Relaxed structures: CaCuP2

Films of CaCuP2 were cut with (001) or (100) faces. Each has the bulk's composition, and bare surfaces. Indices refer to the conventional cell of the ordered crystal (Cmcm). The in-plane lattice was held at the bulk's, and all atoms relaxed.

CaCuP2 (Cmcm), relaxed in PBEsol:
{"group": "Cmcm", "cell": {"a": 4.081, "b": 15.455, "c": 4.277}, "sites": [["Ca", "4c", 0, 0.1041, 0.75], ["Cu", "4c", 0, 0.3229, 0.75], ["P", "4c", 0, 0.2523, 0.25], ["P", "4c", 0, 0.4705, 0.75]]}

The (001) surface of CaCuP2 (Cmcm), 12.8 Å film, relaxed in r2SCAN (doubtful: the cells may differ in a second way, such as a distortion that only some of them made, so their differences needn't come from the stated change):
24
Lattice="8.0428 -0.0137 0 -1.055 3.9958 0 0 0 23.6939" pbc="T T F"
P 3.916 1.034 6.448
Ca 5.47 3.581 6.535
P 0.085 2.16 6.567
Cu 2.326 2.751 6.633
Ca 1.711 0.452 8.528
P 7.134 1.884 8.484
Cu 4.926 1.301 8.569
P 3.372 3.027 8.729
P -0.019 2.132 10.473
P 3.875 1.023 10.691
Cu 2.183 2.714 10.768
Ca 5.497 3.589 10.852
Ca 1.491 0.394 12.842
Cu 4.805 1.269 12.926
P 3.113 2.959 13.003
P 7.007 1.85 13.221
P 3.616 0.955 14.965
Cu 2.062 2.682 15.125
P -0.146 2.099 15.21
Ca 5.276 3.53 15.166
Cu 4.662 1.231 17.061
P 6.902 1.822 17.127
Ca 1.518 0.401 17.159
P 3.071 2.948 17.246

The (001) surface of CaCuP2 (Cmcm), 12.8 Å film, relaxed in PBEsol (doubtful: the cells may differ in a second way, such as a distortion that only some of them made, so their differences needn't come from the stated change):
24
Lattice="7.9923 -0.0001 0 -1.0417 3.9454 0 0 0 23.6939" pbc="T T F"
P 3.851 1.017 6.544
P 0.054 2.124 6.607
Ca 5.406 3.538 6.62
Cu 2.265 2.708 6.697
P 7.073 1.867 8.541
Ca 1.66 0.438 8.59
Cu 4.893 1.292 8.632
P 3.318 2.986 8.774
P -0.045 2.098 10.555
P 3.826 1.01 10.721
Cu 2.138 2.675 10.8
Ca 5.456 3.551 10.852
Ca 1.494 0.395 12.842
Cu 4.812 1.271 12.894
P 3.125 2.935 12.973
P 6.995 1.847 13.138
P 3.633 0.959 14.92
Cu 2.058 2.654 15.062
Ca 5.291 3.507 15.104
P -0.122 2.078 15.153
Cu 4.686 1.237 16.997
Ca 1.544 0.408 17.074
P 6.897 1.821 17.087
P 3.099 2.929 17.15

The (100) surface of CaCuP2 (Cmcm), 10.2 Å film, relaxed in r2SCAN:
40
Lattice="15.5456 0 0 0 4.3195 0 0 0 21.161" pbc="T T F"
P 0.498 1.08 6.428
P 11.687 1.08 6.409
P 3.858 3.24 6.409
P 15.047 3.24 6.428
Cu 2.781 1.08 6.559
Ca 5.876 1.08 6.647
Ca 9.67 3.24 6.647
Cu 12.765 3.24 6.559
P 8.221 1.08 8.425
P 7.324 3.24 8.425
Cu 10.585 1.08 8.548
Ca 13.92 1.08 8.485
Ca 1.625 3.24 8.485
Cu 4.961 3.24 8.548
P 3.921 1.08 8.606
P 11.625 3.24 8.606
P 0.45 1.08 10.581
Cu 2.715 1.08 10.581
Ca 6.195 1.08 10.581
P 11.709 1.08 10.581
P 3.836 3.24 10.581
Ca 9.351 3.24 10.581
Cu 12.831 3.24 10.581
P 15.096 3.24 10.581
P 3.921 1.08 12.555
Cu 10.585 1.08 12.613
Cu 4.961 3.24 12.613
P 11.625 3.24 12.555
P 8.221 1.08 12.736
Ca 13.92 1.08 12.676
Ca 1.625 3.24 12.676
P 7.324 3.24 12.736
Ca 5.876 1.08 14.514
Ca 9.67 3.24 14.514
Cu 2.781 1.08 14.602
Cu 12.765 3.24 14.602
P 0.498 1.08 14.733
P 15.047 3.24 14.733
P 11.687 1.08 14.752
P 3.858 3.24 14.752

The (100) surface of CaCuP2 (Cmcm), 10.2 Å film, relaxed in PBEsol:
40
Lattice="15.455 0 0 0 4.2775 0 0 0 21.161" pbc="T T F"
P 0.497 1.069 6.484
P 11.635 1.069 6.483
P 3.82 3.208 6.483
P 14.958 3.208 6.484
Cu 2.761 1.069 6.599
Cu 12.694 3.208 6.599
Ca 5.859 1.069 6.672
Ca 9.596 3.208 6.672
P 8.176 1.069 8.452
Ca 13.841 1.069 8.522
Ca 1.614 3.208 8.522
P 7.279 3.208 8.452
P 3.909 1.069 8.62
Cu 10.493 1.069 8.574
Cu 4.962 3.208 8.574
P 11.546 3.208 8.62
P 0.452 1.069 10.581
Cu 2.698 1.069 10.581
Ca 6.161 1.069 10.581
P 11.635 1.069 10.581
P 3.82 3.208 10.581
Ca 9.294 3.208 10.581
Cu 12.757 3.208 10.581
P 15.003 3.208 10.581
P 3.909 1.069 12.541
P 11.546 3.208 12.541
Cu 10.493 1.069 12.587
Ca 13.841 1.069 12.639
Ca 1.614 3.208 12.639
Cu 4.962 3.208 12.587
P 8.176 1.069 12.709
P 7.279 3.208 12.709
Ca 5.859 1.069 14.489
Ca 9.596 3.208 14.489
Cu 2.761 1.069 14.562
Cu 12.694 3.208 14.562
P 0.497 1.069 14.677
P 11.635 1.069 14.678
P 3.82 3.208 14.678
P 14.958 3.208 14.677
